Relaxed structures: Al3GaO6

One point defect at a time was put into Al3GaO6: O vacancy (site 1 of 2); Al vacancy (site 1 of 3); Al vacancy (site 3 of 3). The perfect cell has 40 atoms. Its lattice was held, and the atoms relaxed.

A neutral O vacancy (site 1 of 2) in Al3GaO6 (R3), 40-atom cell, relaxed in PBEsol (VASP):
39
Lattice="4.8323 2.79 -4.3737 0 5.5799 4.3737 4.8323 -2.79 4.3737" pbc="T T T"
Al 4.822 2.813 -2.439
O 4.158 1.522 -1.085
O 6.279 2.868 -1.093
O 4.03 4.001 -1.134
Ga 2.413 1.404 -0.329
Ga 7.246 1.397 -0.343
Ga 4.879 5.476 -0.23
Al 4.839 2.822 0.259
O 3.154 0.088 1.129
O 7.977 0.088 1.107
O 0.92 1.426 1.126
O 5.742 1.416 1.115
O 3.189 2.7 1.128
O 8.003 2.69 1.11
O 3.306 5.607 1.165
O 5.607 6.892 1.16
Al 4.834 -0.01 1.934
Al 7.248 4.179 1.938
Al 2.413 4.184 1.951
Al 2.426 1.403 2.393
Al 7.234 1.396 2.373
Al 4.814 5.624 2.413
O 4.162 -1.293 3.273
O 6.275 0.063 3.269
O 4.061 1.223 3.277
O 1.768 2.907 3.283
O 6.563 2.902 3.254
O 8.711 4.199 3.297
O 3.884 4.253 3.264
O 1.638 5.406 3.294
O 6.464 5.397 3.251
Ga 4.832 2.795 4.052
Al 4.831 0.007 4.63
Al 2.409 4.189 4.641
Al 7.265 4.174 4.623
O 5.569 1.481 5.503
O 3.327 2.804 5.505
O 5.601 4.076 5.494
Al 4.83 2.76 6.786
